Crystal record: Nb4CrCN4 (I4mm)

Nb4CrCN4 was built from Ti4CrCN4 (I4mm; itself made from TiN by substitution) by replacing Ti by Nb.

How was it computed?
VASP relaxed the cell in PBEsol, with PBE PAW potentials (C, N, Cr_pv, Nb_sv), a 520 eV cutoff, Gaussian smearing of 0.1 eV. A copy was also relaxed with the machine-learned potential SevenNet-l3i5.

Computing times, on virtual CPUs of a shared Intel Xeon server
Method | k-points | One run
PBEsol (VASP) | 11×11×11 | not given
r2SCAN (VASP) | 11×11×11 | not given
SevenNet-l3i5 | n/a | 1.3 s on 1 CPU
PBEsol+DMFT (w2dynamics) | 12×12×12 | 26 min on 16 CPUs
One run is the wall time to compute the 10-atom cell from scratch, at fixed geometry with those k-points, plus any analysis of its bands, orbitals and charges, which differs between methods. DMFT's k-points and times are for primitive cells, which can have fewer atoms, and one run covers its bands and all the iterations of its loop.

A machine-learned potential finds that this structure, once disturbed, distorts and gains at least 11 meV per atom. The formation energy's elemental references include diamond-cubic C. The density of states is a broadened average over interpolated bands, and can be 20% or more from the value at the Fermi level itself. The spins were started parallel, and another order may lie lower.

Where are the atoms?
{"space_group": "I4mm (No. 107)", "abc_angstrom": [3.082, 3.082, 21.716], "angles": [90, 90, 90], "sites": [["C", "2a", 0, 0, 0.5021], ["N", "2a", 0, 0, 0.1048], ["N", "2a", 0, 0, 0.6981], ["N", "2a", 0, 0, 0.2981], ["N", "2a", 0, 0, 0.8972], ["Nb", "2a", 0, 0, 0.0001], ["Nb", "2a", 0, 0, 0.6015], ["Nb", "2a", 0, 0, 0.7914], ["Nb", "2a", 0, 0, 0.4038], ["Cr", "2a", 0, 0, 0.203]]}

What does the calculation predict?
Property | Method and value
Formation energy (eV/atom) | PBEsol gives −0.966, SevenNet-l3i5 gives −0.717
Spin moment per atom (μB) | PBEsol gives 0.22
Volume per atom (Å³) | PBEsol gives 10.32, SevenNet-l3i5 gives 10.95
Density of states at E_F (states/eV per atom) | PBEsol gives 0.44

It has no band gap in PBEsol, and the states at the Fermi level are mainly Nb d and Cr d. In Quantum ESPRESSO, PBEsol converged to another spin state. Dynamical mean-field theory (PBEsol+DMFT in w2dynamics; U = 5.7 eV and J = 0.7 eV on Cr d; U = 3.1 eV and J = 0.48 eV on Nb d; a static U of 6 eV on N p) describes the paramagnet at 600 K. Such results depend on U and J, and some true Mott insulators stay metals. The paramagnet is a bad metal, in which d electrons of Cr scatter too strongly to form quasiparticles, so it has no mass enhancement. It has unscreened d moments of up to 2.1 μB.

What is known of its stability?
At 0 K, SevenNet-l3i5 finds it unstable, with imaginary vibration at the zone centre (down to 171i cm⁻¹).